Relaxed structures: NbW7

In NbW7, one Nb atom in 4 was replaced by Cr or Hf. All runs used one cell of 32 atoms, in which the atoms and the lattice relaxed.

NbW7 (P4/mmm), relaxed in r2SCAN+rVV10:
{"group": "P4/mmm", "cell": {"a": 4.49, "c": 6.35}, "sites": [["Nb", "1a", 0, 0, 0], ["W", "1b", 0, 0, 0.5], ["W", "1c", 0.5, 0.5, 0], ["W", "1d", 0.5, 0.5, 0.5], ["W", "4i", 0, 0.5, 0.252]]}

Cr substituting for Nb in NbW7 (P4/mmm), 1 in 4, relaxed in r2SCAN:
{"group": "I4/mmm", "cell": {"a": 8.969, "c": 12.685}, "sites": [["Cr", "2a", 0, 0, 0], ["Nb", "2b", 0, 0, 0.5], ["Nb", "4c", 0, 0.5, 0], ["W", "4d", 0, 0.5, 0.25], ["W", "4e", 0, 0, 0.2486], ["W", "8f", 0.25, 0.25, 0.25], ["W", "8h", 0.2486, 0.2486, 0], ["W", "16n", 0, 0.2463, 0.1241], ["W", "16n", 0, 0.2507, 0.3736]]}

Cr substituting for Nb in NbW7 (P4/mmm), 1 in 4, relaxed in PBEsol:
{"group": "I4/mmm", "cell": {"a": 8.926, "c": 12.621}, "sites": [["Cr", "2a", 0, 0, 0], ["Nb", "2b", 0, 0, 0.5], ["Nb", "4c", 0, 0.5, 0], ["W", "4d", 0, 0.5, 0.25], ["W", "4e", 0, 0, 0.2486], ["W", "8f", 0.25, 0.25, 0.25], ["W", "8h", 0.2486, 0.2486, 0], ["W", "16n", 0, 0.2465, 0.124], ["W", "16n", 0, 0.2506, 0.3738]]}

Cr substituting for Nb in NbW7 (P4/mmm), 1 in 4, relaxed in r2SCAN+rVV10:
{"group": "I4/mmm", "cell": {"a": 8.948, "c": 12.654}, "sites": [["Cr", "2a", 0, 0, 0], ["Nb", "2b", 0, 0, 0.5], ["Nb", "4c", 0, 0.5, 0], ["W", "4d", 0, 0.5, 0.25], ["W", "4e", 0, 0, 0.2487], ["W", "8f", 0.25, 0.25, 0.25], ["W", "8h", 0.2486, 0.2486, 0], ["W", "16n", 0, 0.2463, 0.124], ["W", "16n", 0, 0.2506, 0.3736]]}

Cr substituting for Nb in NbW7 (P4/mmm), 1 in 4, relaxed in HSE06:
{"group": "I4/mmm", "cell": {"a": 8.951, "c": 12.659}, "sites": [["Cr", "2a", 0, 0, 0], ["Nb", "2b", 0, 0, 0.5], ["Nb", "4c", 0, 0.5, 0], ["W", "4d", 0, 0.5, 0.25], ["W", "4e", 0, 0, 0.2488], ["W", "8f", 0.25, 0.25, 0.25], ["W", "8h", 0.2487, 0.2487, 0], ["W", "16n", 0, 0.2459, 0.1238], ["W", "16n", 0, 0.2507, 0.3736]]}

Hf substituting for Nb in NbW7 (P4/mmm), 1 in 4, relaxed in r2SCAN:
{"group": "I4/mmm", "cell": {"a": 9.011, "c": 12.749}, "sites": [["Hf", "2a", 0, 0, 0], ["Nb", "2b", 0, 0, 0.5], ["Nb", "4c", 0, 0.5, 0], ["W", "4d", 0, 0.5, 0.25], ["W", "4e", 0, 0, 0.2499], ["W", "8f", 0.25, 0.25, 0.25], ["W", "8h", 0.2498, 0.2498, 0], ["W", "16n", 0, 0.2494, 0.3743], ["W", "16n", 0, 0.2523, 0.1272]]}

Hf substituting for Nb in NbW7 (P4/mmm), 1 in 4, relaxed in PBEsol:
{"group": "I4/mmm", "cell": {"a": 8.963, "c": 12.682}, "sites": [["Hf", "2a", 0, 0, 0], ["Nb", "2b", 0, 0, 0.5], ["Nb", "4c", 0, 0.5, 0], ["W", "4d", 0, 0.5, 0.25], ["W", "4e", 0, 0, 0.2499], ["W", "8f", 0.25, 0.25, 0.25], ["W", "8h", 0.2499, 0.2499, 0], ["W", "16n", 0, 0.2495, 0.3745], ["W", "16n", 0, 0.2521, 0.1269]]}

Hf substituting for Nb in NbW7 (P4/mmm), 1 in 4, relaxed in r2SCAN+rVV10:
{"group": "I4/mmm", "cell": {"a": 8.989, "c": 12.717}, "sites": [["Hf", "2a", 0, 0, 0], ["Nb", "2b", 0, 0, 0.5], ["Nb", "4c", 0, 0.5, 0], ["W", "4d", 0, 0.5, 0.25], ["W", "4e", 0, 0, 0.2499], ["W", "8f", 0.25, 0.25, 0.25], ["W", "8h", 0.2498, 0.2498, 0], ["W", "16n", 0, 0.2495, 0.3743], ["W", "16n", 0, 0.2522, 0.1271]]}

Hf substituting for Nb in NbW7 (P4/mmm), 1 in 4, relaxed in HSE06:
{"group": "I4/mmm", "cell": {"a": 8.992, "c": 12.726}, "sites": [["Hf", "2a", 0, 0, 0], ["Nb", "2b", 0, 0, 0.5], ["Nb", "4c", 0, 0.5, 0], ["W", "4d", 0, 0.5, 0.25], ["W", "4e", 0, 0, 0.25], ["W", "8f", 0.25, 0.25, 0.25], ["W", "8h", 0.2498, 0.2498, 0], ["W", "16n", 0, 0.2494, 0.3744], ["W", "16n", 0, 0.2526, 0.1273]]}
